Relaxed structures: NbCrPt14

In NbCrPt14, every Cr atom was replaced by Ti, V or Ta. Each began in the structure of NbCrPt14, and the atoms and the lattice relaxed within its symmetry.

NbCrPt14 (P-1), spin-polarized, relaxed in r2SCAN:
{"group": "P-1", "cell": {"a": 4.834, "b": 7.352, "c": 7.378, "alpha": 106.42, "beta": 90.18, "gamma": 103.01}, "sites": [["Cr", "1a", 0, 0, 0], ["Nb", "1e", 0.5, 0.5, 0], ["Pt", "2i", 0.0651, 0.6852, 0.1262], ["Pt", "2i", 0.131, 0.3655, 0.2392], ["Pt", "2i", 0.1922, 0.0609, 0.3732], ["Pt", "2i", 0.2498, 0.7496, 0.5001], ["Pt", "2i", 0.3097, 0.4403, 0.6272], ["Pt", "2i", 0.3661, 0.1287, 0.7576], ["Pt", "2i", 0.4339, 0.8133, 0.8773]]}

NbCrPt14 (P-1), spin-polarized, relaxed in HSE06:
{"group": "P-1", "cell": {"a": 4.825, "b": 7.338, "c": 7.353, "alpha": 106.38, "beta": 90.25, "gamma": 102.95}, "sites": [["Cr", "1a", 0, 0, 0], ["Nb", "1e", 0.5, 0.5, 0], ["Pt", "2i", 0.0646, 0.6822, 0.1283], ["Pt", "2i", 0.1374, 0.3654, 0.2385], ["Pt", "2i", 0.1951, 0.0607, 0.3739], ["Pt", "2i", 0.2482, 0.7507, 0.5021], ["Pt", "2i", 0.309, 0.4407, 0.6266], ["Pt", "2i", 0.3665, 0.1305, 0.7594], ["Pt", "2i", 0.4251, 0.8121, 0.8772]]}

TiNbPt14 (P-1), relaxed in PBEsol:
{"group": "P-1", "cell": {"a": 4.809, "b": 7.314, "c": 7.35, "alpha": 106.27, "beta": 90.21, "gamma": 103.05}, "sites": [["Nb", "1e", 0.5, 0.5, 0], ["Pt", "2i", 0.0638, 0.6879, 0.1247], ["Pt", "2i", 0.1294, 0.3681, 0.2412], ["Pt", "2i", 0.1914, 0.0607, 0.3732], ["Pt", "2i", 0.2504, 0.7504, 0.5], ["Pt", "2i", 0.309, 0.4393, 0.6265], ["Pt", "2i", 0.3664, 0.1284, 0.7589], ["Pt", "2i", 0.4385, 0.8134, 0.8758], ["Ti", "1a", 0, 0, 0]]}

TiNbPt14 (P-1), relaxed in HSE06:
{"group": "P-1", "cell": {"a": 4.833, "b": 7.323, "c": 7.367, "alpha": 106.1, "beta": 90.29, "gamma": 103.48}, "sites": [["Nb", "1e", 0.5, 0.5, 0], ["Pt", "2i", 0.0653, 0.6872, 0.1247], ["Pt", "2i", 0.1322, 0.3663, 0.2394], ["Pt", "2i", 0.1945, 0.0598, 0.3741], ["Pt", "2i", 0.2506, 0.7504, 0.5002], ["Pt", "2i", 0.3062, 0.4399, 0.626], ["Pt", "2i", 0.3631, 0.13, 0.761], ["Pt", "2i", 0.4377, 0.8135, 0.8757], ["Ti", "1a", 0, 0, 0]]}

NbVPt14 (P-1), relaxed in PBEsol:
{"group": "P-1", "cell": {"a": 4.803, "b": 7.288, "c": 7.336, "alpha": 106.31, "beta": 90.04, "gamma": 103.27}, "sites": [["Nb", "1e", 0.5, 0.5, 0], ["Pt", "2i", 0.0645, 0.6897, 0.1229], ["Pt", "2i", 0.1277, 0.3657, 0.2397], ["Pt", "2i", 0.1911, 0.0607, 0.3719], ["Pt", "2i", 0.2522, 0.7489, 0.4975], ["Pt", "2i", 0.3078, 0.4402, 0.6271], ["Pt", "2i", 0.3625, 0.127, 0.7578], ["Pt", "2i", 0.4415, 0.8155, 0.8779], ["V", "1a", 0, 0, 0]]}

NbVPt14 (P-1), relaxed in HSE06:
{"group": "P-1", "cell": {"a": 4.83, "b": 7.283, "c": 7.359, "alpha": 106.08, "beta": 90.07, "gamma": 103.9}, "sites": [["Nb", "1e", 0.5, 0.5, 0], ["Pt", "2i", 0.0662, 0.6891, 0.1222], ["Pt", "2i", 0.1297, 0.3628, 0.2381], ["Pt", "2i", 0.1955, 0.0596, 0.3733], ["Pt", "2i", 0.2532, 0.7484, 0.4967], ["Pt", "2i", 0.3043, 0.4411, 0.6268], ["Pt", "2i", 0.357, 0.1277, 0.7599], ["Pt", "2i", 0.4424, 0.8158, 0.8783], ["V", "1a", 0, 0, 0]]}

TaNbPt14 (P-1), relaxed in PBEsol:
{"group": "P-1", "cell": {"a": 4.829, "b": 7.334, "c": 7.371, "alpha": 106.34, "beta": 90.07, "gamma": 103.18}, "sites": [["Nb", "1e", 0.5, 0.5, 0], ["Pt", "2i", 0.0625, 0.6875, 0.1243], ["Pt", "2i", 0.1312, 0.37, 0.2426], ["Pt", "2i", 0.1917, 0.0606, 0.3738], ["Pt", "2i", 0.2502, 0.7499, 0.4997], ["Pt", "2i", 0.3084, 0.4392, 0.6261], ["Pt", "2i", 0.3675, 0.1292, 0.7576], ["Pt", "2i", 0.4379, 0.8127, 0.8755], ["Ta", "1a", 0, 0, 0]]}

TaNbPt14 (P-1), relaxed in HSE06:
{"group": "P-1", "cell": {"a": 4.851, "b": 7.335, "c": 7.393, "alpha": 106.04, "beta": 90.27, "gamma": 103.61}, "sites": [["Nb", "1e", 0.5, 0.5, 0], ["Pt", "2i", 0.0631, 0.6869, 0.1236], ["Pt", "2i", 0.1346, 0.3685, 0.2413], ["Pt", "2i", 0.1953, 0.0595, 0.3742], ["Pt", "2i", 0.2502, 0.75, 0.4998], ["Pt", "2i", 0.3048, 0.4403, 0.6257], ["Pt", "2i", 0.3642, 0.1309, 0.7589], ["Pt", "2i", 0.4373, 0.8131, 0.8762], ["Ta", "1a", 0, 0, 0]]}
